Relaxed structures: ScSiGe

In ScSiGe, every Si atom was replaced by Ga or In. Each began in the structure of ScSiGe, and the atoms and the lattice relaxed within its symmetry.

ScSiGe (Cmcm), relaxed in PBEsol (our DFT code):
{"group": "Cmcm", "cell": {"a": 3.697, "b": 10.116, "c": 5.502}, "sites": [["Ge", "4c", 0, 0.3637, 0.25], ["Sc", "4c", 0, 0.3476, 0.75], ["Si", "4a", 0, 0, 0]]}

ScSiGe (Cmcm), relaxed in SOGGA (VASP):
{"group": "Cmcm", "cell": {"a": 3.684, "b": 10.064, "c": 5.489}, "sites": [["Ge", "4c", 0, 0.365, 0.25], ["Sc", "4c", 0, 0.3459, 0.75], ["Si", "4a", 0, 0, 0]]}

ScSiGe (Cmcm), relaxed in HSE06 (our DFT code):
{"group": "Cmcm", "cell": {"a": 3.706, "b": 10.23, "c": 5.558}, "sites": [["Ge", "4c", 0, 0.3655, 0.25], ["Sc", "4c", 0, 0.3493, 0.75], ["Si", "4a", 0, 0, 0]]}

ScGaGe (Cmcm), relaxed in PBEsol (our DFT code):
{"group": "Cmcm", "cell": {"a": 3.933, "b": 9.838, "c": 5.48}, "sites": [["Ga", "4a", 0, 0, 0], ["Ge", "4c", 0, 0.372, 0.25], ["Sc", "4c", 0, 0.3282, 0.75]]}

ScGaGe (Cmcm), relaxed in SOGGA (VASP):
{"group": "Cmcm", "cell": {"a": 3.931, "b": 9.747, "c": 5.478}, "sites": [["Ga", "4a", 0, 0, 0], ["Ge", "4c", 0, 0.3755, 0.25], ["Sc", "4c", 0, 0.3245, 0.75]]}

ScGaGe (Cmcm), relaxed in HSE06 (our DFT code):
{"group": "Cmcm", "cell": {"a": 3.948, "b": 10.026, "c": 5.507}, "sites": [["Ga", "4a", 0, 0, 0], ["Ge", "4c", 0, 0.3726, 0.25], ["Sc", "4c", 0, 0.3262, 0.75]]}

ScInGe (Cmcm), relaxed in SOGGA (VASP):
{"group": "Cmcm", "cell": {"a": 4.193, "b": 9.979, "c": 5.718}, "sites": [["Ge", "4c", 0, 0.362, 0.25], ["In", "4a", 0, 0, 0], ["Sc", "4c", 0, 0.3197, 0.75]]}

ScInGe (Cmcm), relaxed in r2SCAN (our DFT code):
{"group": "Cmcm", "cell": {"a": 4.173, "b": 10.449, "c": 5.727}, "sites": [["Ge", "4c", 0, 0.3565, 0.25], ["In", "4a", 0, 0, 0], ["Sc", "4c", 0, 0.3203, 0.75]]}

ScInGe (Cmcm), relaxed in HSE06 (our DFT code):
{"group": "Cmcm", "cell": {"a": 4.171, "b": 10.498, "c": 5.718}, "sites": [["Ge", "4c", 0, 0.3559, 0.25], ["In", "4a", 0, 0, 0], ["Sc", "4c", 0, 0.3207, 0.75]]}

ScGaGe (Cmcm), held on the lattice of ScSiGe, relaxed in PBEsol (our DFT code):
{"group": "Cmcm", "cell": {"a": 3.697, "b": 10.117, "c": 5.502}, "sites": [["Ga", "4a", 0, 0, 0], ["Ge", "4c", 0, 0.3687, 0.25], ["Sc", "4c", 0, 0.3327, 0.75]]}

ScGaGe (Cmcm), held on the lattice of ScSiGe, relaxed in SOGGA (VASP):
{"group": "Cmcm", "cell": {"a": 3.684, "b": 10.064, "c": 5.489}, "sites": [["Ga", "4a", 0, 0, 0], ["Ge", "4c", 0, 0.3703, 0.25], ["Sc", "4c", 0, 0.3313, 0.75]]}

ScGaGe (Cmcm), held on the lattice of ScSiGe, relaxed in r2SCAN (our DFT code):
{"group": "Cmcm", "cell": {"a": 3.718, "b": 10.26, "c": 5.531}, "sites": [["Ga", "4a", 0, 0, 0], ["Ge", "4c", 0, 0.3705, 0.25], ["Sc", "4c", 0, 0.3313, 0.75]]}

ScGaGe (Cmcm), held on the lattice of ScSiGe, relaxed in HSE06 (our DFT code):
{"group": "Cmcm", "cell": {"a": 3.706, "b": 10.232, "c": 5.558}, "sites": [["Ga", "4a", 0, 0, 0], ["Ge", "4c", 0, 0.3713, 0.25], ["Sc", "4c", 0, 0.3298, 0.75]]}
